Relaxed structures: HfTi5C3

One point defect at a time was put into HfTi5C3: C vacancy (site 1 of 4); Ti vacancy (site 3 of 4); Hf vacancy. The perfect cell has 36 atoms. Its lattice was held, and the atoms relaxed.

HfTi5C3 (C2/m), relaxed in r2SCAN+D3(BJ)-ATM:
{"group": "C2/m", "cell": {"a": 9.674, "b": 7.053, "c": 7.948, "beta": 115.59}, "sites": [["C", "2a", 0, 0, 0], ["C", "2c", 0, 0, 0.5], ["C", "4i", 0.1583, 0.5, 0.6678], ["C", "4i", 0.1661, 0.5, 0.1657], ["Hf", "4i", 0.1037, 0, 0.3046], ["Ti", "4g", 0, 0.3001, 0], ["Ti", "4i", 0.069, 0.5, 0.3661], ["Ti", "4i", 0.2353, 0, 0.0311], ["Ti", "8j", 0.1659, 0.2006, 0.6708]]}

A neutral C vacancy (site 1 of 4) in HfTi5C3 (C2/m), 36-atom cell, relaxed in r2SCAN:
{"group": "C2/m", "cell": {"a": 14.646, "b": 7.076, "c": 9.7, "beta": 101.04}, "sites": [["C", "2d", 0, 0.5, 0.5], ["C", "4i", 0.0811, 0.5, 0.9178], ["C", "4i", 0.0839, 0, 0.4189], ["C", "4i", 0.1655, 0.5, 0.3239], ["C", "4i", 0.1676, 0, 0.8272], ["C", "4i", 0.2494, 0, 0.2452], ["Hf", "4i", 0.1452, 0, 0.0493], ["Hf", "4i", 0.1531, 0.5, 0.5507], ["Ti", "4g", 0, 0.3005, 0], ["Ti", "4h", 0, 0.1998, 0.5], ["Ti", "4i", 0.0158, 0.5, 0.2814], ["Ti", "4i", 0.0172, 0, 0.7707], ["Ti", "4i", 0.1829, 0, 0.6154], ["Ti", "4i", 0.1841, 0.5, 0.1139], ["Ti", "8j", 0.1628, 0.1997, 0.3272], ["Ti", "8j", 0.1644, 0.2994, 0.8345]]}

A neutral C vacancy (site 1 of 4) in HfTi5C3 (C2/m), 36-atom cell, relaxed in PBEsol:
{"group": "C2/m", "cell": {"a": 14.536, "b": 7.027, "c": 9.635, "beta": 100.98}, "sites": [["C", "2d", 0, 0.5, 0.5], ["C", "4i", 0.0816, 0.5, 0.9175], ["C", "4i", 0.0843, 0, 0.4192], ["C", "4i", 0.1657, 0.5, 0.3238], ["C", "4i", 0.1672, 0, 0.8277], ["C", "4i", 0.249, 0, 0.2451], ["Hf", "4i", 0.1444, 0, 0.0496], ["Hf", "4i", 0.1533, 0.5, 0.5506], ["Ti", "4g", 0, 0.3007, 0], ["Ti", "4h", 0, 0.1999, 0.5], ["Ti", "4i", 0.0158, 0.5, 0.2807], ["Ti", "4i", 0.0169, 0, 0.7698], ["Ti", "4i", 0.1831, 0, 0.6157], ["Ti", "4i", 0.184, 0.5, 0.1133], ["Ti", "8j", 0.1632, 0.2003, 0.3274], ["Ti", "8j", 0.1651, 0.2992, 0.8343]]}

A neutral C vacancy (site 1 of 4) in HfTi5C3 (C2/m), 36-atom cell, relaxed in r2SCAN+D3(BJ)-ATM:
{"group": "C2/m", "cell": {"a": 14.609, "b": 7.053, "c": 9.674, "beta": 101.09}, "sites": [["C", "2d", 0, 0.5, 0.5], ["C", "4i", 0.0811, 0.5, 0.9179], ["C", "4i", 0.0839, 0, 0.419], ["C", "4i", 0.1655, 0.5, 0.3238], ["C", "4i", 0.1676, 0, 0.8272], ["C", "4i", 0.2493, 0, 0.245], ["Hf", "4i", 0.1449, 0, 0.0493], ["Hf", "4i", 0.1532, 0.5, 0.5508], ["Ti", "4g", 0, 0.3, 0], ["Ti", "4h", 0, 0.2, 0.5], ["Ti", "4i", 0.0157, 0.5, 0.2813], ["Ti", "4i", 0.0172, 0, 0.7709], ["Ti", "4i", 0.1829, 0, 0.6153], ["Ti", "4i", 0.184, 0.5, 0.1137], ["Ti", "8j", 0.1628, 0.1998, 0.3272], ["Ti", "8j", 0.1645, 0.2993, 0.8345]]}

A neutral Ti vacancy (site 3 of 4) in HfTi5C3 (C2/m), 36-atom cell, relaxed in r2SCAN:
35
Lattice="0 -7.0755 0 -1.3995 3.5378 -7.1881 9.6998 0 0.0044" pbc="T T T"
C 8.249 -3.538 -7.161
Ti 3.455 -2.124 -7.164
C 3.476 0 -7.174
Ti 3.455 2.124 -7.164
Ti 0.724 -3.538 -7.068
Ti 5.594 0 -6.909
C -0.372 0 -6.057
C 4.478 -3.538 -5.962
C 0.846 -3.538 -4.988
Hf 8.311 -3.538 -4.982
Hf 3.384 0 -4.97
Ti 0.725 -1.416 -4.889
Ti 0.725 1.416 -4.889
Ti 5.56 -2.121 -4.8
C 5.621 0 -4.781
Ti 5.56 2.121 -4.8
Ti 2.819 -3.538 -4.482
Ti 7.709 0 -4.542
C 6.627 -3.538 -3.58
C 1.681 0 -3.573
Ti 5.431 0 -2.625
Ti 2.756 -5.646 -2.365
C 2.75 -3.538 -2.375
Ti 2.756 -1.429 -2.365
C 7.493 0 -2.364
Ti 7.602 -4.967 -2.33
Ti 7.602 -2.109 -2.33
Hf 4.945 -3.538 -2.161
Hf 0.002 0 -2.182
C 8.597 -3.538 -1.156
C 3.824 0 -1.177
Ti 2.715 -3.538 -0.223
Ti 7.514 0 -0.207
Ti 9.677 -4.953 -0.033
Ti 9.677 -2.123 -0.033

A neutral Ti vacancy (site 3 of 4) in HfTi5C3 (C2/m), 36-atom cell, relaxed in PBEsol:
35
Lattice="0 -7.0267 0 -1.3859 3.5133 -7.1347 9.6346 0 -0.0013" pbc="T T T"
C 8.205 -3.513 -7.113
Ti 3.435 -2.11 -7.119
C 3.447 0 -7.122
Ti 3.435 2.11 -7.119
Ti 0.735 -3.513 -7.01
Ti 5.565 0 -6.873
C -0.36 0 -5.998
C 4.457 -3.513 -5.923
C 0.845 -3.513 -4.94
Hf 8.26 -3.513 -4.941
Hf 3.369 0 -4.936
Ti 5.532 -2.105 -4.77
Ti 0.722 -1.41 -4.844
C 5.585 0 -4.751
Ti 0.722 1.41 -4.844
Ti 5.532 2.105 -4.77
Ti 2.809 -3.513 -4.46
Ti 7.661 0 -4.517
C 6.577 -3.513 -3.558
C 1.676 0 -3.55
Ti 5.396 0 -2.61
C 2.717 -3.513 -2.363
C 7.448 0 -2.355
Ti 2.731 -5.606 -2.35
Ti 7.546 -4.932 -2.319
Ti 7.546 -2.094 -2.319
Ti 2.731 -1.421 -2.35
Hf 4.905 -3.513 -2.155
Hf 0.004 0 -2.167
C 8.553 -3.513 -1.159
C 3.796 0 -1.183
Ti 2.686 -3.513 -0.222
Ti 7.46 0 -0.208
Ti 9.612 -4.92 -0.028
Ti 9.612 -2.107 -0.028

A neutral Ti vacancy (site 3 of 4) in HfTi5C3 (C2/m), 36-atom cell, relaxed in r2SCAN+D3(BJ)-ATM:
35
Lattice="0 -7.0533 0 -1.3986 3.5267 -7.1695 9.674 0 0.0083" pbc="T T T"
C 3.465 0 -7.154
C 8.222 -3.527 -7.137
Ti 3.443 -2.117 -7.143
Ti 3.443 2.117 -7.143
Ti 0.72 -3.527 -7.048
Ti 5.579 0 -6.892
C -0.373 0 -6.039
C 4.463 -3.527 -5.944
C 0.843 -3.527 -4.969
Hf 8.287 -3.527 -4.962
Hf 3.374 0 -4.955
Ti 0.721 -1.413 -4.873
Ti 0.721 1.413 -4.873
Ti 5.544 -2.113 -4.785
C 5.605 0 -4.767
Ti 5.544 2.113 -4.785
Ti 2.811 -3.527 -4.468
Ti 7.688 0 -4.528
C 6.606 -3.527 -3.567
C 1.676 0 -3.563
Ti 5.414 0 -2.615
Ti 2.744 -5.628 -2.356
C 2.734 -3.527 -2.365
Ti 2.744 -1.426 -2.356
C 7.471 0 -2.355
Ti 7.581 -4.952 -2.324
Ti 7.581 -2.101 -2.324
Hf 4.928 -3.527 -2.155
Hf 0.002 0 -2.176
C 8.58 -3.527 -1.156
C 3.813 0 -1.172
Ti 2.707 -3.527 -0.22
Ti 7.492 0 -0.202
Ti 9.654 -4.938 -0.031
Ti 9.654 -2.115 -0.031

A neutral Hf vacancy in HfTi5C3 (C2/m), 36-atom cell, relaxed in r2SCAN:
35
Lattice="0 -7.0755 0 -1.3995 3.5378 -7.1881 9.6998 0 0.0044" pbc="T T T"
Ti 3.444 -2.127 -7.18
Ti 3.444 2.127 -7.18
C 8.272 -3.538 -7.145
Ti 5.628 0 -6.96
Ti 0.673 -3.538 -6.881
C 4.537 -3.538 -5.999
C -0.421 0 -5.965
Hf 3.392 0 -4.998
C 0.832 -3.538 -4.798
Ti 5.636 -2.125 -4.832
Ti 0.682 -1.433 -4.803
C 5.593 0 -4.794
Ti 0.682 1.433 -4.803
Ti 5.636 2.125 -4.832
Ti 2.9 -3.538 -4.535
Ti 7.671 0 -4.525
C 6.647 -3.538 -3.641
C 1.72 0 -3.585
Ti 0.619 -3.538 -2.649
Ti 5.438 0 -2.63
Ti 7.614 -4.957 -2.434
C 2.702 -3.538 -2.378
Ti 7.614 -2.119 -2.434
C 7.51 0 -2.377
Ti 2.732 -5.661 -2.335
Ti 2.732 -1.415 -2.335
Hf 4.909 -3.538 -2.195
Hf 0.033 0 -2.196
C 8.648 -3.538 -1.241
C 3.783 0 -1.155
Ti 7.525 0 -0.258
Ti 2.658 -3.538 -0.201
Ti 9.677 -4.962 -0.012
C 4.865 -3.538 -0.01
Ti 9.677 -2.113 -0.012

A neutral Hf vacancy in HfTi5C3 (C2/m), 36-atom cell, relaxed in PBEsol:
35
Lattice="0 -7.0267 0 -1.3859 3.5133 -7.1347 9.6346 0 -0.0013" pbc="T T T"
C 8.214 -3.513 -7.076
Ti 3.426 -2.112 -7.131
Ti 3.426 2.112 -7.131
Ti 5.59 0 -6.922
Ti 0.679 -3.513 -6.832
C 4.502 -3.513 -5.952
C -0.405 0 -5.924
Hf 3.377 0 -4.963
C 0.813 -3.513 -4.76
Ti 5.607 -2.108 -4.808
Ti 0.675 -1.424 -4.765
C 5.568 0 -4.767
Ti 0.675 1.424 -4.765
Ti 5.607 2.108 -4.808
Ti 2.878 -3.513 -4.507
Ti 7.632 0 -4.496
C 6.618 -3.513 -3.628
C 1.706 0 -3.565
Ti 0.606 -3.513 -2.629
Ti 5.401 0 -2.614
Ti 7.566 -4.924 -2.416
C 2.682 -3.513 -2.362
Ti 7.566 -2.103 -2.416
C 7.468 0 -2.366
Ti 2.711 -5.62 -2.326
Ti 2.711 -1.407 -2.326
Hf 4.885 -3.513 -2.195
Hf 0.041 0 -2.163
C 8.595 -3.513 -1.227
C 3.759 0 -1.156
Ti 7.466 0 -0.256
Ti 2.642 -3.513 -0.208
Ti 9.607 -4.928 -0.007
C 4.823 -3.513 -0.016
Ti 9.607 -2.098 -0.007

A neutral Hf vacancy in HfTi5C3 (C2/m), 36-atom cell, relaxed in r2SCAN+D3(BJ)-ATM:
35
Lattice="0 -7.0533 0 -1.3986 3.5267 -7.1695 9.674 0 0.0083" pbc="T T T"
Ti 3.432 -2.119 -7.16
Ti 3.432 2.119 -7.16
C 8.245 -3.527 -7.112
Ti 0.669 -3.527 -6.862
Ti 5.61 0 -6.941
C 4.52 -3.527 -5.98
C -0.422 0 -5.95
Hf 3.38 0 -4.984
C 0.824 -3.527 -4.784
Ti 5.623 -2.117 -4.821
Ti 0.675 -1.429 -4.789
C 5.577 0 -4.779
Ti 0.675 1.429 -4.789
Ti 5.623 2.117 -4.821
Ti 2.891 -3.527 -4.522
Ti 7.652 0 -4.51
C 6.635 -3.527 -3.635
C 1.713 0 -3.574
Ti 0.614 -3.527 -2.641
Ti 5.421 0 -2.621
Ti 7.594 -4.943 -2.426
C 2.693 -3.527 -2.371
Ti 7.594 -2.111 -2.426
C 7.488 0 -2.366
Ti 2.722 -5.642 -2.328
Ti 2.722 -1.412 -2.328
Hf 4.898 -3.527 -2.191
Hf 0.033 0 -2.186
C 8.625 -3.527 -1.234
C 3.772 0 -1.15
Ti 7.504 0 -0.253
Ti 2.651 -3.527 -0.199
Ti 9.649 -4.948 -0.005
C 4.852 -3.527 -0.01
Ti 9.649 -2.105 -0.005
